Relaxed structures: BiSbSeTe2

The amount of Zn in a sheet of BiSbSeTe2 was varied, by putting it in place of one Sb atom in cells of 35 and 20 atoms. In each cell the atoms and the in-plane lattice relaxed.

Zn substituting for Sb in a sheet of BiSbSeTe2, 14.3% Zn, spin-polarized, relaxed in PBE (VASP):
35
Lattice="-11.0997 -2.1361 0 7.3998 -8.5445 0 0 0 20.1195" pbc="T T F"
Te -4.979 -8.451 6.449
Te -1.291 -2.222 6.449
Te -8.529 -2.143 6.449
Te 2.474 -8.536 6.507
Te -1.229 -6.42 6.507
Te -4.933 -4.272 6.531
Te 2.455 -4.27 6.507
Zn 0 0 7.03
Sb -0.048 -8.541 8.235
Sb 3.721 -6.452 8.235
Sb -3.679 -6.419 8.224
Sb -7.42 -4.285 8.224
Sb 0.027 -4.232 8.235
Sb -3.701 -2.113 8.224
Se -2.449 -8.52 9.99
Se 4.903 -8.542 9.99
Se -6.158 -6.412 10
Se 1.233 -6.408 9.991
Se -2.468 -4.263 10
Se 1.246 -2.163 9.99
Se -6.173 -2.142 10
Bi -4.947 -8.563 11.896
Bi 2.524 -8.533 11.865
Bi -1.252 -6.464 11.865
Bi -4.933 -4.272 11.9
Bi 2.428 -4.228 11.865
Bi -8.642 -2.115 11.896
Bi -1.211 -2.139 11.896
Te -0.006 -8.552 13.688
Te -3.707 -6.42 13.687
Te 3.71 -6.41 13.688
Te -7.406 -4.26 13.687
Te -0.004 -4.263 13.688
Te -3.686 -2.137 13.687
Te 0 0 13.703

Zn substituting for Sb in a sheet of BiSbSeTe2, 25% Zn, spin-polarized, relaxed in PBE (VASP):
20
Lattice="0 8.5423 0 -7.3978 -4.2711 0 0 0 20.1195" pbc="T T F"
Te -4.932 0 6.535
Te -1.275 2.208 6.527
Te -4.848 4.271 6.527
Te -1.275 6.334 6.527
Zn 0 0 7.157
Sb -3.707 -2.121 8.28
Sb -7.381 0 8.28
Sb -3.707 2.121 8.28
Se -6.152 -2.113 9.997
Se -2.492 0 9.997
Se -6.152 2.113 9.997
Se -2.466 4.271 10.028
Bi -4.932 0 11.744
Bi -1.23 2.131 11.933
Bi -4.937 4.271 11.933
Bi -1.23 6.412 11.933
Te -3.707 -2.122 13.68
Te -7.382 0 13.68
Te 0 0 13.733
Te -3.707 2.122 13.68
